Relaxed structures: InGaZnO4

In InGaZnO4, every Zn atom was replaced by Mg, Cu or Cd. Each began in the structure of InGaZnO4, and the atoms and the lattice relaxed within its symmetry.

InGaCdO4 (R3m), held on the lattice of InGaZnO4, relaxed in PBEsol (Quantum ESPRESSO):
{"group": "R3m", "cell": {"a": 3.312, "c": 25.744}, "sites": [["Cd", "3a", 0, 0, 0.7774], ["Ga", "3a", 0, 0, 0.2159], ["In", "3a", 0, 0, 0.9916], ["O", "3a", 0, 0, 0.1438], ["O", "3a", 0, 0, 0.2892], ["O", "3a", 0, 0, 0.6972], ["O", "3a", 0, 0, 0.885]]}
